Relaxed structures: In8Se7S

In In8Se7S, every In atom was replaced by Al or Ga. Each began in the structure of In8Se7S, and the atoms and the lattice relaxed within its symmetry.

In8Se7S (Pm), relaxed in r2SCAN+D3(BJ) (VASP):
{"group": "Pm", "cell": {"a": 6.932, "b": 4.005, "c": 16.972, "beta": 97.82}, "sites": [["In", "1a", 0.0009, 0, 0.0002], ["In", "1a", 0.0555, 0, 0.1658], ["In", "1a", 0.5003, 0, 0.5039], ["In", "1a", 0.5525, 0, 0.6699], ["In", "1b", 0.002, 0.5, 0.5035], ["In", "1b", 0.0603, 0.5, 0.6691], ["In", "1b", 0.4997, 0.5, 0.0002], ["In", "1b", 0.5549, 0.5, 0.1658], ["S", "1b", 0.4116, 0.5, 0.7355], ["Se", "1a", 0.3088, 0, 0.9241], ["Se", "1a", 0.414, 0, 0.2418], ["Se", "1a", 0.8089, 0, 0.4283], ["Se", "1a", 0.9147, 0, 0.7442], ["Se", "1b", 0.3097, 0.5, 0.4275], ["Se", "1b", 0.8081, 0.5, 0.9248], ["Se", "1b", 0.9137, 0.5, 0.2416]]}

In8Se7S (Pm), relaxed in rev-vdW-DF2 (VASP):
{"group": "Pm", "cell": {"a": 6.988, "b": 4.039, "c": 16.86, "beta": 97.89}, "sites": [["In", "1a", 0.0006, 0, 0.9991], ["In", "1a", 0.056, 0, 0.167], ["In", "1a", 0.4996, 0, 0.5028], ["In", "1a", 0.553, 0, 0.6711], ["In", "1b", 0.0014, 0.5, 0.5024], ["In", "1b", 0.0608, 0.5, 0.6703], ["In", "1b", 0.4992, 0.5, 0.9991], ["In", "1b", 0.5552, 0.5, 0.167], ["S", "1b", 0.4124, 0.5, 0.7383], ["Se", "1a", 0.3079, 0, 0.9209], ["Se", "1a", 0.415, 0, 0.245], ["Se", "1a", 0.8078, 0, 0.4252], ["Se", "1a", 0.9159, 0, 0.7473], ["Se", "1b", 0.3087, 0.5, 0.4244], ["Se", "1b", 0.8072, 0.5, 0.9218], ["Se", "1b", 0.9147, 0.5, 0.2446]]}

In8Se7S (Pm), relaxed in LDA (CP2K):
{"group": "Pm", "cell": {"a": 6.861, "b": 3.965, "c": 16.517, "beta": 97.93}, "sites": [["In", "1a", 0.0003, 0, 0.9987], ["In", "1a", 0.0558, 0, 0.1668], ["In", "1a", 0.4996, 0, 0.503], ["In", "1a", 0.5529, 0, 0.6714], ["In", "1b", 0.0018, 0.5, 0.5025], ["In", "1b", 0.0614, 0.5, 0.6706], ["In", "1b", 0.4987, 0.5, 0.9988], ["In", "1b", 0.5551, 0.5, 0.1668], ["S", "1b", 0.4133, 0.5, 0.7398], ["Se", "1a", 0.3073, 0, 0.9198], ["Se", "1a", 0.4151, 0, 0.2455], ["Se", "1a", 0.8076, 0, 0.4247], ["Se", "1a", 0.9164, 0, 0.7483], ["Se", "1b", 0.3086, 0.5, 0.4237], ["Se", "1b", 0.8065, 0.5, 0.9206], ["Se", "1b", 0.9149, 0.5, 0.2452]]}

Al8Se7S (Pm), relaxed in rev-vdW-DF2 (VASP):
{"group": "Pm", "cell": {"a": 6.473, "b": 3.739, "c": 16.44, "beta": 97.53}, "sites": [["Al", "1a", 0.0021, 0, 0.0039], ["Al", "1a", 0.0544, 0, 0.1622], ["Al", "1a", 0.5007, 0, 0.5076], ["Al", "1a", 0.5487, 0, 0.6661], ["Al", "1b", 0.0042, 0.5, 0.5073], ["Al", "1b", 0.0615, 0.5, 0.6656], ["Al", "1b", 0.5008, 0.5, 0.004], ["Al", "1b", 0.5536, 0.5, 0.1623], ["S", "1b", 0.4092, 0.5, 0.7278], ["Se", "1a", 0.3111, 0, 0.9312], ["Se", "1a", 0.4116, 0, 0.2349], ["Se", "1a", 0.8114, 0, 0.4358], ["Se", "1a", 0.9121, 0, 0.7369], ["Se", "1b", 0.3121, 0.5, 0.4342], ["Se", "1b", 0.8103, 0.5, 0.9319], ["Se", "1b", 0.9114, 0.5, 0.2345]]}

Al8Se7S (Pm), relaxed in LDA (CP2K):
{"group": "Pm", "cell": {"a": 6.369, "b": 3.679, "c": 16.257, "beta": 97.47}, "sites": [["Al", "1a", 0.0022, 0, 0.0037], ["Al", "1a", 0.0544, 0, 0.162], ["Al", "1a", 0.5004, 0, 0.5077], ["Al", "1a", 0.549, 0, 0.6661], ["Al", "1b", 0.0042, 0.5, 0.5076], ["Al", "1b", 0.0615, 0.5, 0.6657], ["Al", "1b", 0.5008, 0.5, 0.0038], ["Al", "1b", 0.5535, 0.5, 0.1621], ["S", "1b", 0.4096, 0.5, 0.7287], ["Se", "1a", 0.311, 0, 0.9306], ["Se", "1a", 0.4117, 0, 0.235], ["Se", "1a", 0.8114, 0, 0.4357], ["Se", "1a", 0.9122, 0, 0.7375], ["Se", "1b", 0.3118, 0.5, 0.434], ["Se", "1b", 0.8105, 0.5, 0.9313], ["Se", "1b", 0.9113, 0.5, 0.2346]]}

Ga8Se7S (Pm), relaxed in rev-vdW-DF2 (VASP):
{"group": "Pm", "cell": {"a": 6.525, "b": 3.769, "c": 16.096, "beta": 97.75}, "sites": [["Ga", "1a", 0.0028, 0, 0.0062], ["Ga", "1a", 0.0537, 0, 0.1598], ["Ga", "1a", 0.5017, 0, 0.5097], ["Ga", "1a", 0.5494, 0, 0.6636], ["Ga", "1b", 0.0042, 0.5, 0.5097], ["Ga", "1b", 0.0597, 0.5, 0.6633], ["Ga", "1b", 0.5017, 0.5, 0.0063], ["Ga", "1b", 0.5531, 0.5, 0.1599], ["S", "1b", 0.4089, 0.5, 0.7281], ["Se", "1a", 0.3112, 0, 0.9313], ["Se", "1a", 0.4116, 0, 0.2346], ["Se", "1a", 0.8113, 0, 0.4357], ["Se", "1a", 0.9126, 0, 0.7372], ["Se", "1b", 0.3117, 0.5, 0.4345], ["Se", "1b", 0.8104, 0.5, 0.9319], ["Se", "1b", 0.9115, 0.5, 0.2343]]}

Ga8Se7S (Pm), relaxed in LDA (CP2K):
{"group": "Pm", "cell": {"a": 6.414, "b": 3.706, "c": 15.831, "beta": 97.7}, "sites": [["Ga", "1a", 0.0038, 0, 0.0058], ["Ga", "1a", 0.0543, 0, 0.1593], ["Ga", "1a", 0.5014, 0, 0.5102], ["Ga", "1a", 0.548, 0, 0.664], ["Ga", "1b", 0.0038, 0.5, 0.5102], ["Ga", "1b", 0.0584, 0.5, 0.6637], ["Ga", "1b", 0.5026, 0.5, 0.0059], ["Ga", "1b", 0.5537, 0.5, 0.1593], ["S", "1b", 0.4078, 0.5, 0.7289], ["Se", "1a", 0.3121, 0, 0.9306], ["Se", "1a", 0.4123, 0, 0.2344], ["Se", "1a", 0.811, 0, 0.4359], ["Se", "1a", 0.9113, 0, 0.7379], ["Se", "1b", 0.3114, 0.5, 0.4347], ["Se", "1b", 0.8114, 0.5, 0.9313], ["Se", "1b", 0.9121, 0.5, 0.234]]}
